Relaxed structures: BeZnO2

Films of BeZnO2 with (110) faces were cut to different thicknesses. Each has the bulk's composition, and bare surfaces. The in-plane lattice was held at the bulk's, and all atoms relaxed.

The (110) surface of BeZnO2 (I-42d), 4.6 Å film, relaxed in PBE (Quantum ESPRESSO):
12
Lattice="5.0221 0.0067 0 -1.3476 4.8379 0 0 0 16.4356" pbc="T T F"
O 4.214 0.823 6.542
Zn 1.29 4.697 6.746
O 0.825 2.89 6.895
Be -0.602 2.277 6.967
O 3.371 2.926 7.996
Be 1.796 2.454 8.218
Zn -1.342 4.834 8.218
O 1.766 0.809 8.44
O 1.114 3.271 9.54
Be 1.319 4.81 9.469
Zn -0.501 2.336 9.69
O 4.018 0.565 9.894

The (110) surface of BeZnO2 (I-42d), 6.1 Å film, relaxed in PBE (Quantum ESPRESSO):
16
Lattice="5.0221 0.0067 0 -1.3476 4.8379 0 0 0 17.9578" pbc="T T F"
O 4.241 0.843 6.539
Zn 1.304 4.726 6.797
O 0.852 2.905 6.909
Be -0.57 2.291 6.986
O 3.395 2.931 8.009
Zn 0.024 0.026 8.16
Be 1.805 2.44 8.178
O 1.81 0.795 8.403
O 1.136 3.214 9.555
Be 2.479 0.021 9.779
Zn -0.65 2.445 9.797
O 4.069 0.512 9.949
O 1.526 0.486 11.049
Be -1.244 4.709 10.972
Zn 1.978 2.307 11.161
O 3.567 3.262 11.419

The (110) surface of BeZnO2 (I-42d), 7.6 Å film, relaxed in PBE (Quantum ESPRESSO):
20
Lattice="5.0221 0.0067 0 -1.3476 4.8379 0 0 0 19.48" pbc="T T F"
O 4.24 0.816 6.534
Zn 1.305 4.7 6.794
O 0.841 2.883 6.917
Be -0.578 2.265 6.975
O 3.381 2.911 7.997
Zn 0.013 0.014 8.187
Be 1.791 2.418 8.19
O 1.81 0.774 8.407
O 1.131 3.19 9.562
Be 2.49 0.019 9.74
Zn 4.316 2.45 9.74
O 4.093 0.48 9.918
O 1.58 0.471 11.073
Be -0.008 0.046 11.29
Zn 1.827 2.406 11.293
O 3.62 3.226 11.483
Be -0.499 2.368 12.506
O 4.31 0.842 12.563
Zn 1.337 4.743 12.686
O 0.847 2.957 12.946

The (110) surface of BeZnO2 (I-42d), 9.1 Å film, relaxed in PBE (Quantum ESPRESSO):
24
Lattice="5.0221 0.0067 0 -1.3476 4.8379 0 0 0 21.0022" pbc="T T F"
O 4.255 0.822 6.54
Zn 1.318 4.711 6.798
O 0.856 2.892 6.912
Be -0.563 2.272 6.977
O 3.397 2.917 7.996
Zn 0.029 0.017 8.187
Be 1.807 2.427 8.181
O 1.821 0.787 8.413
O 1.138 3.207 9.549
Be 2.5 0.033 9.749
Zn 4.327 2.452 9.756
O 4.103 0.483 9.923
O 1.592 0.48 11.079
Zn 1.816 2.449 11.246
Be 5.011 0.037 11.253
O 3.649 3.211 11.453
O 4.332 0.79 12.59
Zn 2.54 0.02 12.815
Be 4.318 2.431 12.821
O 0.886 2.913 13.006
Be 1.948 2.275 14.025
O 3.367 2.896 14.09
Zn -1.193 4.707 14.204
O 1.744 0.819 14.463
